Relaxed structures: SiC

Biaxial strain was applied to SiC in the (0001) plane. Positive strain is tensile. The atoms and the rest of the lattice relaxed, so that the only stress is the imposed one.

SiC (R3m), -1.6% biaxial strain in the (0001) plane, relaxed in r2SCAN:
{"group": "R3m", "cell": {"a": 3.029, "c": 68.201}, "sites": [["C", "3a", 0, 0, 0.028], ["C", "3a", 0, 0, 0.102], ["C", "3a", 0, 0, 0.1761], ["C", "3a", 0, 0, 0.2502], ["C", "3a", 0, 0, 0.3243], ["C", "3a", 0, 0, 0.4725], ["C", "3a", 0, 0, 0.6207], ["C", "3a", 0, 0, 0.7318], ["C", "3a", 0, 0, 0.8799], ["Si", "3a", 0, 0, 0.0003], ["Si", "3a", 0, 0, 0.0744], ["Si", "3a", 0, 0, 0.1485], ["Si", "3a", 0, 0, 0.2226], ["Si", "3a", 0, 0, 0.2967], ["Si", "3a", 0, 0, 0.4448], ["Si", "3a", 0, 0, 0.593], ["Si", "3a", 0, 0, 0.704], ["Si", "3a", 0, 0, 0.8522]]}

SiC (R3m), -0.8% biaxial strain in the (0001) plane, relaxed in r2SCAN:
{"group": "R3m", "cell": {"a": 3.053, "c": 68.098}, "sites": [["C", "3a", 0, 0, 0.028], ["C", "3a", 0, 0, 0.1021], ["C", "3a", 0, 0, 0.1762], ["C", "3a", 0, 0, 0.2502], ["C", "3a", 0, 0, 0.3243], ["C", "3a", 0, 0, 0.4725], ["C", "3a", 0, 0, 0.6207], ["C", "3a", 0, 0, 0.7318], ["C", "3a", 0, 0, 0.88], ["Si", "3a", 0, 0, 0.0003], ["Si", "3a", 0, 0, 0.0744], ["Si", "3a", 0, 0, 0.1485], ["Si", "3a", 0, 0, 0.2225], ["Si", "3a", 0, 0, 0.2966], ["Si", "3a", 0, 0, 0.4448], ["Si", "3a", 0, 0, 0.5929], ["Si", "3a", 0, 0, 0.704], ["Si", "3a", 0, 0, 0.8522]]}

SiC (R3m), +0.8% biaxial strain in the (0001) plane, relaxed in r2SCAN:
{"group": "R3m", "cell": {"a": 3.103, "c": 67.905}, "sites": [["C", "3a", 0, 0, 0.12], ["C", "3a", 0, 0, 0.2681], ["C", "3a", 0, 0, 0.3792], ["C", "3a", 0, 0, 0.5274], ["C", "3a", 0, 0, 0.6756], ["C", "3a", 0, 0, 0.7497], ["C", "3a", 0, 0, 0.8238], ["C", "3a", 0, 0, 0.8979], ["C", "3a", 0, 0, 0.9719], ["Si", "3a", 0, 0, 0.1479], ["Si", "3a", 0, 0, 0.2961], ["Si", "3a", 0, 0, 0.4071], ["Si", "3a", 0, 0, 0.5553], ["Si", "3a", 0, 0, 0.7034], ["Si", "3a", 0, 0, 0.7775], ["Si", "3a", 0, 0, 0.8516], ["Si", "3a", 0, 0, 0.9257], ["Si", "3a", 0, 0, 0.9998]]}

SiC (R3m), +1.6% biaxial strain in the (0001) plane, relaxed in r2SCAN:
{"group": "R3m", "cell": {"a": 3.127, "c": 67.814}, "sites": [["C", "3a", 0, 0, 0.1199], ["C", "3a", 0, 0, 0.2681], ["C", "3a", 0, 0, 0.3792], ["C", "3a", 0, 0, 0.5274], ["C", "3a", 0, 0, 0.6756], ["C", "3a", 0, 0, 0.7497], ["C", "3a", 0, 0, 0.8238], ["C", "3a", 0, 0, 0.8978], ["C", "3a", 0, 0, 0.9719], ["Si", "3a", 0, 0, 0.1479], ["Si", "3a", 0, 0, 0.2961], ["Si", "3a", 0, 0, 0.4072], ["Si", "3a", 0, 0, 0.5553], ["Si", "3a", 0, 0, 0.7035], ["Si", "3a", 0, 0, 0.7776], ["Si", "3a", 0, 0, 0.8516], ["Si", "3a", 0, 0, 0.9257], ["Si", "3a", 0, 0, 0.9998]]}

SiC (R3m), +1.6% biaxial strain in the (0001) plane, other dimensions held, relaxed in r2SCAN:
{"group": "R3m", "cell": {"a": 3.127, "c": 68.0}, "sites": [["C", "3a", 0, 0, 0.1199], ["C", "3a", 0, 0, 0.2681], ["C", "3a", 0, 0, 0.3792], ["C", "3a", 0, 0, 0.5274], ["C", "3a", 0, 0, 0.6756], ["C", "3a", 0, 0, 0.7497], ["C", "3a", 0, 0, 0.8238], ["C", "3a", 0, 0, 0.8979], ["C", "3a", 0, 0, 0.9719], ["Si", "3a", 0, 0, 0.1479], ["Si", "3a", 0, 0, 0.2961], ["Si", "3a", 0, 0, 0.4072], ["Si", "3a", 0, 0, 0.5553], ["Si", "3a", 0, 0, 0.7034], ["Si", "3a", 0, 0, 0.7775], ["Si", "3a", 0, 0, 0.8516], ["Si", "3a", 0, 0, 0.9257], ["Si", "3a", 0, 0, 0.9998]]}
